Relaxed structures: PbSn4Se5

A uniaxial stress strained PbSn4Se5 along [100]. Positive strain is tensile. Indices refer to the conventional cell of the ordered crystal (I4/mmm). On the cubic axes of the simpler crystal in which Sn and Pb aren't told apart, [100] is of the type <110>. The atoms and the rest of the lattice relaxed, so that the only stress is the imposed one.

PbSn4Se5 (I4/mmm), relaxed in SCAN (VASP):
{"group": "I4/mmm", "cell": {"a": 4.266, "c": 30.177}, "sites": [["Pb", "2a", 0, 0, 0], ["Se", "2b", 0, 0, 0.5], ["Se", "4e", 0, 0, 0.102], ["Se", "4e", 0, 0, 0.3008], ["Sn", "4e", 0, 0, 0.2], ["Sn", "4e", 0, 0, 0.3992]]}

PbSn4Se5 (I4/mmm), relaxed in vdW-DF-C09 (SIESTA):
{"group": "I4/mmm", "cell": {"a": 4.275, "c": 30.234}, "sites": [["Pb", "2a", 0, 0, 0], ["Se", "2b", 0, 0, 0.5], ["Se", "4e", 0, 0, 0.1016], ["Se", "4e", 0, 0, 0.3002], ["Sn", "4e", 0, 0, 0.2005], ["Sn", "4e", 0, 0, 0.3997]]}

PbSn4Se5 (I4/mmm), +0.75% uniaxial strain along [100], relaxed in PBEsol (VASP):
{"group": "Immm", "cell": {"a": 4.207, "b": 4.258, "c": 29.894}, "sites": [["Pb", "2a", 0, 0, 0], ["Se", "2c", 0, 0, 0.5], ["Se", "4i", 0, 0, 0.1019], ["Se", "4i", 0, 0, 0.3003], ["Sn", "4i", 0, 0, 0.2006], ["Sn", "4i", 0, 0, 0.3995]]}

PbSn4Se5 (I4/mmm), +0.75% uniaxial strain along [100], relaxed in vdW-DF-C09 (SIESTA):
{"group": "Immm", "cell": {"a": 4.255, "b": 4.308, "c": 30.228}, "sites": [["Pb", "2a", 0, 0, 0], ["Se", "2c", 0, 0, 0.5], ["Se", "4i", 0, 0, 0.1016], ["Se", "4i", 0, 0, 0.3002], ["Sn", "4i", 0, 0, 0.2005], ["Sn", "4i", 0, 0, 0.3997]]}

PbSn4Se5 (I4/mmm), +1.5% uniaxial strain along [100], relaxed in PBEsol (VASP) (doubtful: the k-mesh, or the interpolation on it, may be too coarse):
{"group": "Immm", "cell": {"a": 4.183, "b": 4.29, "c": 29.885}, "sites": [["Pb", "2a", 0, 0, 0], ["Se", "2c", 0, 0, 0.5], ["Se", "4i", 0, 0, 0.102], ["Se", "4i", 0, 0, 0.3004], ["Sn", "4i", 0, 0, 0.2005], ["Sn", "4i", 0, 0, 0.3995]]}

PbSn4Se5 (I4/mmm), +1.5% uniaxial strain along [100], relaxed in vdW-DF-C09 (SIESTA):
{"group": "Immm", "cell": {"a": 4.233, "b": 4.34, "c": 30.219}, "sites": [["Pb", "2a", 0, 0, 0], ["Se", "2c", 0, 0, 0.5], ["Se", "4i", 0, 0, 0.1016], ["Se", "4i", 0, 0, 0.3003], ["Sn", "4i", 0, 0, 0.2005], ["Sn", "4i", 0, 0, 0.3997]]}

PbSn4Se5 (I4/mmm), +2.25% uniaxial strain along [100], relaxed in PBEsol (VASP) (doubtful: the k-mesh, or the interpolation on it, may be too coarse):
{"group": "Immm", "cell": {"a": 4.161, "b": 4.321, "c": 29.875}, "sites": [["Pb", "2a", 0, 0, 0], ["Se", "2c", 0, 0, 0.5], ["Se", "4i", 0, 0, 0.102], ["Se", "4i", 0, 0, 0.3005], ["Sn", "4i", 0, 0, 0.2005], ["Sn", "4i", 0, 0, 0.3995]]}

PbSn4Se5 (I4/mmm), +2.25% uniaxial strain along [100], relaxed in SCAN (VASP):
{"group": "Immm", "cell": {"a": 4.204, "b": 4.362, "c": 30.152}, "sites": [["Pb", "2a", 0, 0, 0], ["Se", "2c", 0, 0, 0.5], ["Se", "4i", 0, 0, 0.1022], ["Se", "4i", 0, 0, 0.3011], ["Sn", "4i", 0, 0, 0.1997], ["Sn", "4i", 0, 0, 0.399]]}

PbSn4Se5 (I4/mmm), +2.25% uniaxial strain along [100], relaxed in vdW-DF-C09 (SIESTA):
{"group": "Immm", "cell": {"a": 4.21, "b": 4.372, "c": 30.21}, "sites": [["Pb", "2a", 0, 0, 0], ["Se", "2c", 0, 0, 0.5], ["Se", "4i", 0, 0, 0.1016], ["Se", "4i", 0, 0, 0.3004], ["Sn", "4i", 0, 0, 0.2005], ["Sn", "4i", 0, 0, 0.3996]]}

PbSn4Se5 (I4/mmm), +2.25% uniaxial strain along [100], other dimensions held, relaxed in PBEsol (VASP) (doubtful: the k-mesh, or the interpolation on it, may be too coarse):
{"group": "Immm", "cell": {"a": 4.226, "b": 4.321, "c": 29.902}, "sites": [["Pb", "2a", 0, 0, 0], ["Se", "2c", 0, 0, 0.5], ["Se", "4i", 0, 0, 0.1019], ["Se", "4i", 0, 0, 0.3003], ["Sn", "4i", 0, 0, 0.2005], ["Sn", "4i", 0, 0, 0.3995]]}

PbSn4Se5 (I4/mmm), +2.25% uniaxial strain along [100], other dimensions held, relaxed in vdW-DF-C09 (SIESTA):
{"group": "Immm", "cell": {"a": 4.276, "b": 4.372, "c": 30.237}, "sites": [["Pb", "2a", 0, 0, 0], ["Se", "2c", 0, 0, 0.5], ["Se", "4i", 0, 0, 0.1015], ["Se", "4i", 0, 0, 0.3003], ["Sn", "4i", 0, 0, 0.2004], ["Sn", "4i", 0, 0, 0.3996]]}
